Relaxed structures: TiRuPtAl

In TiRuPtAl, one Ti atom in 8 was replaced by Mn or Zr. All runs used one cell of 32 atoms, in which the atoms and the lattice relaxed.

TiRuPtAl (P4mm), relaxed in PBEsol:
{"group": "P4mm", "cell": {"a": 3.129, "c": 5.821}, "sites": [["Al", "1a", 0, 0, 0.4979], ["Pt", "1b", 0.5, 0.5, 0.7449], ["Ru", "1b", 0.5, 0.5, 0.2476], ["Ti", "1a", 0, 0, 0.0096]]}

Mn substituting for Ti in TiRuPtAl (P4mm), 1 in 8, spin-polarized, relaxed in PBEsol:
{"group": "I4mm", "cell": {"a": 8.807, "c": 11.695}, "sites": [["Al", "2a", 0, 0, 0.243], ["Al", "2a", 0, 0, 0.7515], ["Al", "4b", 0, 0.5, 0.2493], ["Al", "8c", 0.2499, 0.2499, 0.2482], ["Mn", "2a", 0, 0, 0.0005], ["Pt", "8d", 0, 0.2467, 0.3731], ["Pt", "8d", 0, 0.2552, 0.8713], ["Ru", "8d", 0, 0.2495, 0.6237], ["Ru", "8d", 0, 0.2536, 0.1244], ["Ti", "2a", 0, 0, 0.5073], ["Ti", "4b", 0, 0.5, 0.0073], ["Ti", "8c", 0.2459, 0.2459, 0.0054]]}

Mn substituting for Ti in TiRuPtAl (P4mm), 1 in 8, spin-polarized, relaxed in r2SCAN:
{"group": "I4mm", "cell": {"a": 8.846, "c": 11.76}, "sites": [["Al", "2a", 0, 0, 0.2431], ["Al", "2a", 0, 0, 0.751], ["Al", "4b", 0, 0.5, 0.2488], ["Al", "8c", 0.25, 0.25, 0.2481], ["Mn", "2a", 0, 0, 0.9993], ["Pt", "8d", 0, 0.2462, 0.3733], ["Pt", "8d", 0, 0.2567, 0.8711], ["Ru", "8d", 0, 0.2495, 0.6241], ["Ru", "8d", 0, 0.2544, 0.1252], ["Ti", "2a", 0, 0, 0.5072], ["Ti", "4b", 0, 0.5, 0.0069], ["Ti", "8c", 0.2461, 0.2461, 0.0052]]}

Zr substituting for Ti in TiRuPtAl (P4mm), 1 in 8, relaxed in PBEsol:
{"group": "I4mm", "cell": {"a": 8.899, "c": 11.674}, "sites": [["Al", "2a", 0, 0, 0.2513], ["Al", "2a", 0, 0, 0.7469], ["Al", "4b", 0, 0.5, 0.2475], ["Al", "8c", 0.2496, 0.2496, 0.7494], ["Pt", "8d", 0, 0.2498, 0.3729], ["Pt", "8d", 0, 0.2592, 0.8708], ["Ru", "8d", 0, 0.2496, 0.6237], ["Ru", "8d", 0, 0.2543, 0.1255], ["Ti", "2a", 0, 0, 0.5046], ["Ti", "4b", 0, 0.5, 0.0053], ["Ti", "8c", 0.2483, 0.2483, 0.5054], ["Zr", "2a", 0, 0, 0.001]]}

Zr substituting for Ti in TiRuPtAl (P4mm), 1 in 8, relaxed in r2SCAN:
{"group": "I4mm", "cell": {"a": 8.934, "c": 11.742}, "sites": [["Al", "2a", 0, 0, 0.2513], ["Al", "2a", 0, 0, 0.7464], ["Al", "4b", 0, 0.5, 0.2474], ["Al", "8c", 0.2495, 0.2495, 0.7494], ["Pt", "8d", 0, 0.2496, 0.373], ["Pt", "8d", 0, 0.2596, 0.8709], ["Ru", "8d", 0, 0.2497, 0.624], ["Ru", "8d", 0, 0.2542, 0.1258], ["Ti", "2a", 0, 0, 0.5042], ["Ti", "4b", 0, 0.5, 0.0049], ["Ti", "8c", 0.2482, 0.2482, 0.505], ["Zr", "2a", 0, 0, 0.0006]]}
